Crystal record: Rh2PdAl (I4/mmm)

Rh2PdAl was derived from Rh2PdSn (I4/mmm) by replacing Sn by Al.

How was it computed?
Structure relaxed by r2SCAN in our DFT code. Relaxed separately: PBEsol (our DFT code).

Computing times, on virtual CPUs of a shared AMD EPYC server
Method | k-points | One run
r2SCAN (our DFT code) | 14×14×14 | 60 s on 1 CPU
PBEsol (our DFT code) | 14×14×14 | 40 s on 1 CPU
OFR2 (VASP) | 14×14×14 | not given
HSE06 (our DFT code) | 11×11×11 | 34 s on 8 CPUs
RPA@r2SCAN (VASP) | n/a | not given
One run is the wall time to compute the 4-atom cell from scratch, at fixed geometry with those k-points, plus any analysis of its bands, orbitals and charges, which differs between methods. The RPA's time for a cell covers about twenty starts of its program, on the primitive cell and several k-meshes, which count as one run.

The plasma energy is the unscreened one, from the bands' slopes on the Fermi surface, which was sampled on a fine grid of its own, and not on the k-mesh. It is not the plasmon's energy, which is shifted by transitions between bands. Among metals that have been measured, Drude fits to optical data mostly come within 10% of such values for simple and noble metals. They are up to about 40% lower for transition metals and their compounds, and lower still for strongly correlated ones. The mean over directions is a root mean square. The resistivity is only the part that phonons cause in a perfect, ordered crystal, by the Boltzmann equation with harmonic phonons and no thermal expansion. In tests, half of 74 compounds measured 1.1 to 2 times r2SCAN's value, or 1.2 to 2.1 times PBEsol's, in part from their defects. A quarter measured more, carbides often several times as much, and a few about a third less than was computed. With a mean free path under about 3 nm a real metal's resistivity begins to saturate. That is left out, and may be why PBEsol puts titanium's and vanadium's about 25% high. Vanadium's is 60% high in r2SCAN, which makes its coupling too strong. The mean over directions is the inverse of the mean conductivity, and is near a polycrystal's value.

Where are the atoms?
The crystal is tetragonal (I4/mmm). Its primitive cell in fractional coordinates:
a, b, c = 4.578, 4.578, 4.578 Å; α, β, γ = 129.36°, 129.36°, 74.44°
Rh 0.75 0.25 0.5
Rh 0.25 0.75 0.5
Pd 0 0 0
Al 0.5 0.5 0

What does the calculation predict?
Property | Method and value
Formation energy (eV/atom) | r2SCAN gives −0.444, PBEsol gives −0.434
Volume per atom (Å³) | r2SCAN gives 13.98, PBEsol gives 13.79
Resistivity from phonons at 300 K (mean over directions), in μΩ cm | r2SCAN gives 51.0, PBEsol gives 41.4
Drude plasma energy (mean over directions), in eV | r2SCAN gives 4.07, PBEsol gives 4.09

It has no band gap in r2SCAN, and the states at the Fermi level are mainly Rh d and Pd d. It has none in HSE06 either.

What is known of its stability?
At 0 K, r2SCAN finds no imaginary vibration in a supercell of 500 atoms. The RPA's numerical error is about 5 meV per atom in a crystal with a clear gap and 15 in one without, or at times three times that, so it doesn't resolve smaller differences. In RPA@r2SCAN (VASP), at the r2SCAN geometry, this crystal's formation energy from the elements is −0.425 eV/atom.